Relaxed structures: BaNi2Si

The outermost plane of Ba on both faces of a (100) film of BaNi2Si was replaced by Ca, Sr or La. The film has 20 atoms in its cell. They relaxed, at the in-plane lattice that an earlier step gave it.

A (100) film of BaNi2Si, about 10 Å thick, relaxed in PBEsol:
20
Lattice="6.4512 0 0 0 5.9482 0 0 0 21.0055" pbc="T T F"
Ba 3.226 0.948 6.028
Si 0 2.575 6.614
Ni 2.024 3.617 6.648
Ni 4.427 3.617 6.648
Ba 0 5.261 8.34
Ni 1.205 2.298 8.538
Ni 5.246 2.298 8.538
Si 3.226 3.408 8.535
Ba 3.226 0.581 10.503
Si 0 2.311 10.503
Ni 2.029 3.449 10.503
Ni 4.422 3.449 10.503
Ni 1.205 2.298 12.468
Ni 5.246 2.298 12.468
Si 3.226 3.408 12.47
Ba 0 5.261 12.665
Si 0 2.575 14.392
Ni 2.024 3.617 14.358
Ni 4.427 3.617 14.358
Ba 3.226 0.948 14.977

A (100) film of BaNi2Si, about 10 Å thick, relaxed in r2SCAN:
20
Lattice="6.4512 0 0 0 5.9482 0 0 0 21.0055" pbc="T T F"
Ba 3.226 0.924 5.866
Si 0 2.547 6.584
Ni 2.03 3.587 6.61
Ni 4.421 3.587 6.61
Ba 0 5.29 8.289
Ni 1.201 2.329 8.527
Ni 5.25 2.329 8.527
Si 3.226 3.413 8.511
Ba 3.226 0.57 10.503
Si 0 2.344 10.503
Ni 2.037 3.452 10.503
Ni 4.414 3.452 10.503
Ni 1.201 2.329 12.479
Ni 5.25 2.329 12.479
Si 3.226 3.413 12.495
Ba 0 5.29 12.717
Si 0 2.547 14.422
Ni 2.03 3.587 14.396
Ni 4.421 3.587 14.396
Ba 3.226 0.924 15.14

A (100) film of BaNi2Si, about 10 Å thick, with Ca for the outermost Ba, relaxed in PBEsol:
20
Lattice="6.4512 0 0 0 5.9482 0 0 0 21.9494" pbc="T T F"
Ca 3.226 1.05 6.952
Si 0 2.548 7.095
Ni 2.021 3.627 7.143
Ni 4.43 3.627 7.143
Ba 0 5.259 8.793
Ni 1.215 2.269 9.002
Ni 5.236 2.269 9.002
Si 3.226 3.429 9.021
Ba 3.226 0.554 10.975
Si 0 2.284 10.975
Ni 2.022 3.419 10.975
Ni 4.429 3.419 10.975
Ni 1.215 2.269 12.948
Ni 5.236 2.269 12.948
Si 3.226 3.429 12.928
Ba 0 5.259 13.157
Ni 2.021 3.627 14.806
Ni 4.43 3.627 14.806
Si 0 2.548 14.855
Ca 3.226 1.05 14.998

A (100) film of BaNi2Si, about 10 Å thick, with Ca for the outermost Ba, relaxed in r2SCAN:
20
Lattice="6.4512 0 0 0 5.9482 0 0 0 21.9494" pbc="T T F"
Ca 3.226 1.048 6.85
Si 0 2.526 7.064
Ni 2.025 3.614 7.113
Ni 4.426 3.614 7.113
Ba 0 5.281 8.75
Ni 1.21 2.29 8.987
Ni 5.242 2.29 8.987
Si 3.226 3.42 9
Ba 3.226 0.536 10.975
Si 0 2.307 10.975
Ni 2.029 3.412 10.975
Ni 4.422 3.412 10.975
Si 3.226 3.42 12.949
Ni 1.21 2.29 12.963
Ni 5.242 2.29 12.963
Ba 0 5.281 13.2
Ni 2.025 3.614 14.836
Ni 4.426 3.614 14.836
Si 0 2.526 14.886
Ca 3.226 1.048 15.099

A (100) film of BaNi2Si, about 10 Å thick, with Sr for the outermost Ba, relaxed in PBEsol:
20
Lattice="6.4512 0 0 0 5.9482 0 0 0 21.9494" pbc="T T F"
Sr 3.226 0.939 6.74
Si 0 2.567 7.091
Ni 2.021 3.636 7.137
Ni 4.431 3.636 7.137
Ba 0 5.261 8.813
Ni 1.21 2.287 9.006
Ni 5.241 2.287 9.006
Si 3.226 3.426 9.013
Ba 3.226 0.574 10.975
Si 0 2.302 10.975
Ni 2.026 3.437 10.975
Ni 4.425 3.437 10.975
Ni 1.21 2.287 12.944
Ni 5.241 2.287 12.944
Si 3.226 3.426 12.937
Ba 0 5.261 13.136
Ni 2.021 3.636 14.812
Ni 4.431 3.636 14.812
Si 0 2.567 14.859
Sr 3.226 0.939 15.209

A (100) film of BaNi2Si, about 10 Å thick, with Sr for the outermost Ba, relaxed in r2SCAN:
20
Lattice="6.4512 0 0 0 5.9482 0 0 0 21.9494" pbc="T T F"
Sr 3.226 0.928 6.612
Si 0 2.542 7.06
Ni 2.025 3.616 7.103
Ni 4.426 3.616 7.103
Ba 0 5.286 8.766
Ni 1.205 2.313 8.993
Ni 5.246 2.313 8.993
Si 3.226 3.422 8.99
Ba 3.226 0.559 10.975
Si 0 2.329 10.975
Ni 2.033 3.435 10.975
Ni 4.418 3.435 10.975
Ni 1.205 2.313 12.957
Ni 5.246 2.313 12.957
Si 3.226 3.422 12.959
Ba 0 5.286 13.183
Ni 2.025 3.616 14.846
Ni 4.426 3.616 14.846
Si 0 2.542 14.89
Sr 3.226 0.928 15.338

A (100) film of BaNi2Si, about 10 Å thick, with La for the outermost Ba, relaxed in PBEsol:
20
Lattice="6.4512 0 0 0 5.9482 0 0 0 21.9494" pbc="T T F"
La 3.226 1.279 6.844
Si 0 2.469 7.047
Ni 2.021 3.594 7.096
Ni 4.431 3.594 7.096
Ba 0 5.228 8.766
Ni 1.221 2.245 8.99
Ni 5.231 2.245 8.99
Si 3.226 3.426 9.038
Ba 3.226 0.546 10.975
Si 0 2.278 10.975
Ni 2.012 3.422 10.975
Ni 4.44 3.422 10.975
Si 3.226 3.426 12.912
Ni 1.221 2.245 12.96
Ni 5.231 2.245 12.96
Ba 0 5.228 13.184
Si 0 2.469 14.903
Ni 2.021 3.594 14.853
Ni 4.431 3.594 14.853
La 3.226 1.279 15.106

A (100) film of BaNi2Si, about 10 Å thick, with La for the outermost Ba, relaxed in r2SCAN:
20
Lattice="6.4512 0 0 0 5.9482 0 0 0 21.9494" pbc="T T F"
La 3.226 1.313 6.689
Si 0 2.445 6.999
Ni 2.024 3.58 7.061
Ni 4.427 3.58 7.061
Ba 0 5.25 8.704
Ni 1.21 2.27 8.971
Ni 5.241 2.27 8.971
Si 3.226 3.395 9.019
Ba 3.226 0.527 10.975
Si 0 2.291 10.975
Ni 2.019 3.404 10.975
Ni 4.432 3.404 10.975
Si 3.226 3.395 12.93
Ni 1.21 2.27 12.979
Ni 5.241 2.27 12.979
Ba 0 5.25 13.246
Ni 2.024 3.58 14.888
Ni 4.427 3.58 14.888
Si 0 2.445 14.95
La 3.226 1.313 15.26
